Relaxed structures: Cs4Pt2S2TeSe

Hydrostatic pressure was applied to Cs4Pt2S2TeSe. The atoms and the lattice relaxed at each pressure.

Cs4Pt2S2TeSe (Cm), relaxed in r2SCAN:
{"group": "Cm", "cell": {"a": 8.764, "b": 10.806, "c": 7.634, "beta": 116.04}, "sites": [["Cs", "4b", 0.4868, 0.3037, 0.9908], ["Cs", "4b", 0.4938, 0.3112, 0.5019], ["Pt", "2a", 0.0275, 0.5, 0.767], ["Pt", "2a", 0.0291, 0.5, 0.2599], ["S", "2a", 0.2128, 0.5, 0.6069], ["S", "2a", 0.2214, 0.5, 0.1102], ["Se", "2a", 0.3199, 0, 0.9096], ["Te", "2a", 0.3044, 0, 0.3992]]}

Cs4Pt2S2TeSe (Cm), at 2 GPa, relaxed in r2SCAN:
{"group": "Cm", "cell": {"a": 8.529, "b": 10.585, "c": 7.568, "beta": 116.5}, "sites": [["Cs", "4b", 0.4886, 0.303, 0.9902], ["Cs", "4b", 0.4949, 0.3099, 0.5033], ["Pt", "2a", 0.0267, 0.5, 0.7668], ["Pt", "2a", 0.029, 0.5, 0.2599], ["S", "2a", 0.217, 0.5, 0.6093], ["S", "2a", 0.2266, 0.5, 0.1125], ["Se", "2a", 0.3124, 0, 0.9067], ["Te", "2a", 0.2977, 0, 0.3958]]}

Cs4Pt2S2TeSe (Cm), at 2 GPa, relaxed in PBEsol:
{"group": "Cm", "cell": {"a": 8.343, "b": 10.415, "c": 7.533, "beta": 116.97}, "sites": [["Cs", "4b", 0.4886, 0.303, 0.9893], ["Cs", "4b", 0.494, 0.31, 0.5035], ["Pt", "2a", 0.0277, 0.5, 0.7675], ["Pt", "2a", 0.0305, 0.5, 0.2607], ["S", "2a", 0.2191, 0.5, 0.6105], ["S", "2a", 0.2295, 0.5, 0.1138], ["Se", "2a", 0.31, 0, 0.9059], ["Te", "2a", 0.2945, 0, 0.3941]]}

Cs4Pt2S2TeSe (Cm), at 4 GPa, relaxed in r2SCAN:
{"group": "Cm", "cell": {"a": 8.339, "b": 10.432, "c": 7.515, "beta": 116.91}, "sites": [["Cs", "4b", 0.4895, 0.3017, 0.9897], ["Cs", "4b", 0.4955, 0.3085, 0.5043], ["Pt", "2a", 0.0262, 0.5, 0.7667], ["Pt", "2a", 0.0292, 0.5, 0.2601], ["S", "2a", 0.2209, 0.5, 0.6114], ["S", "2a", 0.2313, 0.5, 0.1146], ["Se", "2a", 0.3065, 0, 0.9044], ["Te", "2a", 0.2923, 0, 0.3929]]}

Cs4Pt2S2TeSe (Cm), at 4 GPa, relaxed in PBEsol:
{"group": "Cm", "cell": {"a": 8.153, "b": 10.269, "c": 7.486, "beta": 117.43}, "sites": [["Cs", "4b", 0.4896, 0.3014, 0.9887], ["Cs", "4b", 0.4948, 0.3083, 0.5048], ["Pt", "2a", 0.027, 0.5, 0.7673], ["Pt", "2a", 0.0306, 0.5, 0.2608], ["S", "2a", 0.2232, 0.5, 0.6128], ["S", "2a", 0.2347, 0.5, 0.1161], ["Se", "2a", 0.3037, 0, 0.9034], ["Te", "2a", 0.2885, 0, 0.3909]]}

Cs4Pt2S2TeSe (Cm), at 6 GPa, relaxed in r2SCAN:
{"group": "Cm", "cell": {"a": 8.174, "b": 10.322, "c": 7.471, "beta": 117.29}, "sites": [["Cs", "4b", 0.4901, 0.3001, 0.9893], ["Cs", "4b", 0.4959, 0.3069, 0.505], ["Pt", "2a", 0.0258, 0.5, 0.7667], ["Pt", "2a", 0.0295, 0.5, 0.2602], ["S", "2a", 0.2245, 0.5, 0.6135], ["S", "2a", 0.2357, 0.5, 0.1166], ["Se", "2a", 0.3014, 0, 0.9023], ["Te", "2a", 0.2874, 0, 0.3903]]}

Cs4Pt2S2TeSe (Cm), at 6 GPa, relaxed in PBEsol:
{"group": "Cm", "cell": {"a": 7.989, "b": 10.166, "c": 7.446, "beta": 117.86}, "sites": [["Cs", "4b", 0.4902, 0.2996, 0.9882], ["Cs", "4b", 0.4953, 0.3065, 0.5057], ["Pt", "2a", 0.0266, 0.5, 0.7672], ["Pt", "2a", 0.0309, 0.5, 0.2609], ["S", "2a", 0.227, 0.5, 0.6149], ["S", "2a", 0.2395, 0.5, 0.1182], ["Se", "2a", 0.2982, 0, 0.9012], ["Te", "2a", 0.2832, 0, 0.388]]}

Cs4Pt2S2TeSe (Cm), at 8 GPa, relaxed in r2SCAN:
{"group": "Cm", "cell": {"a": 8.028, "b": 10.241, "c": 7.431, "beta": 117.66}, "sites": [["Cs", "4b", 0.4905, 0.2983, 0.989], ["Cs", "4b", 0.4962, 0.3051, 0.5055], ["Pt", "2a", 0.0256, 0.5, 0.7667], ["Pt", "2a", 0.0298, 0.5, 0.2604], ["S", "2a", 0.2281, 0.5, 0.6154], ["S", "2a", 0.2399, 0.5, 0.1185], ["Se", "2a", 0.2967, 0, 0.9004], ["Te", "2a", 0.2829, 0, 0.3878]]}

Cs4Pt2S2TeSe (Cm), at 8 GPa, relaxed in PBEsol:
{"group": "Cm", "cell": {"a": 7.845, "b": 10.091, "c": 7.409, "beta": 118.25}, "sites": [["Cs", "4b", 0.4907, 0.2976, 0.9878], ["Cs", "4b", 0.4957, 0.3045, 0.5063], ["Pt", "2a", 0.0262, 0.5, 0.7671], ["Pt", "2a", 0.0313, 0.5, 0.2611], ["S", "2a", 0.2308, 0.5, 0.617], ["S", "2a", 0.244, 0.5, 0.1202], ["Se", "2a", 0.2931, 0, 0.8991], ["Te", "2a", 0.2783, 0, 0.3853]]}
